Relaxed structures: Ca2MgZn3

One point defect at a time was put into Ca2MgZn3: Mg vacancy; Ca vacancy; Zn-on-Ca antisite. The perfect cell has 36 atoms. Its lattice was held, and the atoms relaxed.

Ca2MgZn3 (P63/mmc), relaxed in r2SCAN+D3(BJ)-ATM:
{"group": "P6_3/mmc", "cell": {"a": 5.685, "c": 9.051}, "sites": [["Ca", "4f", "1/3", "2/3", 0.0647], ["Mg", "2a", 0, 0, 0], ["Zn", "6h", 0.1742, 0.3484, 0.75]]}

A neutral Mg vacancy in Ca2MgZn3 (P63/mmc), 36-atom cell, relaxed in r2SCAN:
{"group": "P-31m", "cell": {"a": 9.916, "c": 9.104}, "sites": [["Ca", "6k", 0, 0.3295, 0.9368], ["Ca", "6k", 0, 0.3349, 0.5669], ["Mg", "1b", 0, 0, 0.5], ["Mg", "2c", "1/3", "2/3", 0], ["Mg", "2d", "1/3", "2/3", 0.5], ["Zn", "6k", 0, 0.1667, 0.2523], ["Zn", "12l", 0.1569, 0.488, 0.2487]]}

A neutral Mg vacancy in Ca2MgZn3 (P63/mmc), 36-atom cell, relaxed in PBEsol:
{"group": "P-31m", "cell": {"a": 9.82, "c": 9.046}, "sites": [["Ca", "6k", 0, 0.3293, 0.9367], ["Ca", "6k", 0, 0.3348, 0.5671], ["Mg", "1b", 0, 0, 0.5], ["Mg", "2c", "1/3", "2/3", 0], ["Mg", "2d", "1/3", "2/3", 0.5], ["Zn", "6k", 0, 0.1661, 0.2503], ["Zn", "12l", 0.1572, 0.4885, 0.2489]]}

A neutral Mg vacancy in Ca2MgZn3 (P63/mmc), 36-atom cell, relaxed in r2SCAN+D3(BJ)-ATM:
{"group": "P-31m", "cell": {"a": 9.846, "c": 9.051}, "sites": [["Ca", "6k", 0, 0.3292, 0.9367], ["Ca", "6k", 0, 0.335, 0.5671], ["Mg", "1b", 0, 0, 0.5], ["Mg", "2c", "1/3", "2/3", 0], ["Mg", "2d", "1/3", "2/3", 0.5], ["Zn", "6k", 0, 0.1665, 0.2517], ["Zn", "12l", 0.1572, 0.4885, 0.2487]]}

A neutral Ca vacancy in Ca2MgZn3 (P63/mmc), 36-atom cell, relaxed in r2SCAN:
{"group": "P31m", "cell": {"a": 9.916, "c": 9.104}, "sites": [["Ca", "1a", 0, 0, 0.2604], ["Ca", "2b", "1/3", "2/3", 0.0607], ["Ca", "2b", "1/3", "2/3", 0.4495], ["Ca", "3c", 0, 0.6763, 0.5663], ["Ca", "3c", 0, 0.6767, 0.9443], ["Mg", "3c", 0, 0.3288, 0.0097], ["Mg", "3c", 0, 0.3288, 0.5006], ["Zn", "3c", 0, 0.1539, 0.7547], ["Zn", "3c", 0, 0.5078, 0.2551], ["Zn", "6d", 0.1693, 0.5017, 0.7552], ["Zn", "6d", 0.1742, 0.8126, 0.2551]]}

A neutral Ca vacancy in Ca2MgZn3 (P63/mmc), 36-atom cell, relaxed in PBEsol:
{"group": "P31m", "cell": {"a": 9.82, "c": 9.046}, "sites": [["Ca", "1a", 0, 0, 0.2534], ["Ca", "2b", "1/3", "2/3", 0.062], ["Ca", "2b", "1/3", "2/3", 0.4488], ["Ca", "3c", 0, 0.6735, 0.9427], ["Ca", "3c", 0, 0.6738, 0.5679], ["Mg", "3c", 0, 0.3245, 0.0107], ["Mg", "3c", 0, 0.3246, 0.5], ["Zn", "3c", 0, 0.1544, 0.7555], ["Zn", "3c", 0, 0.498, 0.2553], ["Zn", "6d", 0.1663, 0.8046, 0.2553], ["Zn", "6d", 0.1702, 0.5012, 0.7553]]}

A neutral Ca vacancy in Ca2MgZn3 (P63/mmc), 36-atom cell, relaxed in r2SCAN+D3(BJ)-ATM:
{"group": "P31m", "cell": {"a": 9.846, "c": 9.051}, "sites": [["Ca", "1a", 0, 0, 0.2606], ["Ca", "2b", "1/3", "2/3", 0.0611], ["Ca", "2b", "1/3", "2/3", 0.449], ["Ca", "3c", 0, 0.6753, 0.5669], ["Ca", "3c", 0, 0.6759, 0.9437], ["Mg", "3c", 0, 0.3277, 0.5007], ["Mg", "3c", 0, 0.3277, 0.0095], ["Zn", "3c", 0, 0.1542, 0.7547], ["Zn", "3c", 0, 0.5058, 0.2551], ["Zn", "6d", 0.1695, 0.5017, 0.7552], ["Zn", "6d", 0.1726, 0.8119, 0.2551]]}

A neutral Zn-on-Ca antisite in Ca2MgZn3 (P63/mmc), 36-atom cell, relaxed in r2SCAN:
{"group": "P31m", "cell": {"a": 9.916, "c": 9.104}, "sites": [["Ca", "1a", 0, 0, 0.343], ["Ca", "2b", "1/3", "2/3", 0.062], ["Ca", "2b", "1/3", "2/3", 0.4462], ["Ca", "3c", 0, 0.67, 0.5695], ["Ca", "3c", 0, 0.6708, 0.9441], ["Mg", "3c", 0, 0.3147, 0.0116], ["Mg", "3c", 0, 0.3279, 0.5002], ["Zn", "1a", 0, 0, 0.9843], ["Zn", "3c", 0, 0.1591, 0.7467], ["Zn", "3c", 0, 0.4953, 0.253], ["Zn", "6d", 0.1613, 0.8046, 0.257], ["Zn", "6d", 0.1709, 0.5007, 0.7565]]}

A neutral Zn-on-Ca antisite in Ca2MgZn3 (P63/mmc), 36-atom cell, relaxed in PBEsol:
{"group": "P31m", "cell": {"a": 9.82, "c": 9.046}, "sites": [["Ca", "1a", 0, 0, 0.3543], ["Ca", "2b", "1/3", "2/3", 0.0623], ["Ca", "2b", "1/3", "2/3", 0.4436], ["Ca", "3c", 0, 0.6695, 0.5697], ["Ca", "3c", 0, 0.6709, 0.9433], ["Mg", "3c", 0, 0.3162, 0.0098], ["Mg", "3c", 0, 0.3286, 0.5007], ["Zn", "1a", 0, 0, 0.994], ["Zn", "3c", 0, 0.1582, 0.7472], ["Zn", "3c", 0, 0.4958, 0.2522], ["Zn", "6d", 0.1611, 0.8069, 0.256], ["Zn", "6d", 0.172, 0.5018, 0.7558]]}

A neutral Zn-on-Ca antisite in Ca2MgZn3 (P63/mmc), 36-atom cell, relaxed in r2SCAN+D3(BJ)-ATM:
{"group": "P31m", "cell": {"a": 9.846, "c": 9.051}, "sites": [["Ca", "1a", 0, 0, 0.3537], ["Ca", "2b", "1/3", "2/3", 0.062], ["Ca", "2b", "1/3", "2/3", 0.4445], ["Ca", "3c", 0, 0.6692, 0.5695], ["Ca", "3c", 0, 0.6705, 0.9434], ["Mg", "3c", 0, 0.3152, 0.0102], ["Mg", "3c", 0, 0.3283, 0.5004], ["Zn", "1a", 0, 0, 0.9906], ["Zn", "3c", 0, 0.1583, 0.7467], ["Zn", "3c", 0, 0.4956, 0.2523], ["Zn", "6d", 0.161, 0.8068, 0.2564], ["Zn", "6d", 0.1712, 0.5012, 0.756]]}
